Relaxed structures: Sn2Si2CGe3

The amount of Sb in Sn2Si2CGe3 was varied, by putting it in place of one Sn atom (next to 2 C) in cells of 32 and 16 atoms. In each cell the atoms and the lattice relaxed.

Sn2Si2CGe3 (Pm), relaxed in RPBE (GPAW):
{"group": "Pm", "cell": {"a": 5.678, "b": 3.995, "c": 7.987, "beta": 90.29}, "sites": [["C", "1a", 0.2194, 0, 0.2287], ["Ge", "1a", 0.2743, 0, 0.7701], ["Ge", "1b", 0.7199, 0.5, 0.4968], ["Ge", "1b", 0.78, 0.5, 0.0041], ["Si", "1a", 0.0278, 0, 0.0307], ["Si", "1b", 0.5247, 0.5, 0.7618], ["Sn", "1a", 0.0185, 0, 0.4745], ["Sn", "1b", 0.4355, 0.5, 0.2333]]}

Sb substituting for Sn (next to 2 C) in Sn2Si2CGe3 (Pm), 12.5% Sb, relaxed in PBEsol (VASP):
32
Lattice="-5.4993 0 -7.7687 5.522 7.9348 -0.0161 5.522 -7.9348 -0.0161" pbc="T T T"
Ge -1.182 1.984 -7.756
Ge -1.149 -5.951 -7.745
Ge -1.182 -1.982 -7.737
Ge -1.182 5.949 -7.737
Si 0.178 -3.944 -7.553
Si 0.178 7.912 -7.553
Si 0.163 0.002 -7.537
Si 0.163 3.965 -7.537
Sb 2.336 -5.951 -6.005
C 1.255 -3.866 -5.997
Sn 2.407 -1.923 -5.982
C 1.246 0.036 -5.999
Sn 2.417 1.984 -5.99
C 1.246 3.932 -5.999
Sn 2.407 5.89 -5.982
C 1.255 7.833 -5.997
Sn 0.123 -3.945 -4.077
Sn 0.102 -0.008 -4.097
Sn 5.645 -0.022 -4.093
Sn 0.102 3.976 -4.097
Ge 3.986 -5.951 -3.955
Ge 3.981 -1.98 -3.93
Ge 4.025 1.984 -3.95
Ge 3.981 5.947 -3.93
Si 2.896 -5.951 -1.859
Si 2.892 -1.983 -1.853
Si 2.892 1.984 -1.883
Si 2.892 5.951 -1.853
Ge 1.521 -3.971 -1.781
Ge 1.519 0.003 -1.799
Ge 7.043 0.004 -1.797
Ge 1.519 3.965 -1.799

Sb substituting for Sn (next to 2 C) in Sn2Si2CGe3 (Pm), 25% Sb, relaxed in PBEsol (VASP):
16
Lattice="-5.4918 -4.0172 0.0258 5.4918 -4.0172 -0.0258 -0.0364 4.0172 7.7532" pbc="T T T"
Ge -1.182 -6.026 0.047
Ge -1.169 -2.009 0.047
Si 0.146 -4.019 0.243
Si 0.146 0.002 0.243
C 1.237 -3.959 1.785
Sb -3.199 -2.009 1.785
Sn 2.358 -2.009 1.788
C 1.237 -0.058 1.785
Sn 0.075 -4.012 3.679
Sn 0.075 -0.006 3.679
Ge -1.554 -2.009 3.834
Ge 3.961 -2.009 3.824
Si -2.664 -2.009 5.914
Si 2.841 -2.009 5.898
Ge -4.01 0.004 5.997
Ge 1.482 -0.004 5.971

Sb substituting for Sn (next to 2 C) in Sn2Si2CGe3 (Pm), 25% Sb, relaxed in RPBE (GPAW):
16
Lattice="-5.627 -4.0946 0.0238 5.627 -4.0946 -0.0238 -0.0337 4.0946 7.9191" pbc="T T T"
Ge -1.214 -6.142 0.049
Ge -1.213 -2.047 0.05
Si 0.157 -4.091 0.249
Si 0.157 -0.004 0.249
C 1.258 -4.031 1.816
Sb -3.269 -2.047 1.845
Sn 2.416 -2.047 1.83
C 1.258 -0.064 1.816
Sn 0.076 -4.096 3.75
Sn 0.076 0.001 3.75
Ge -1.573 -2.047 3.924
Ge 4.054 -2.047 3.911
Si -2.716 -2.047 6.039
Si 2.91 -2.047 6.026
Ge -4.102 -0.001 6.117
Ge 1.525 0.001 6.093
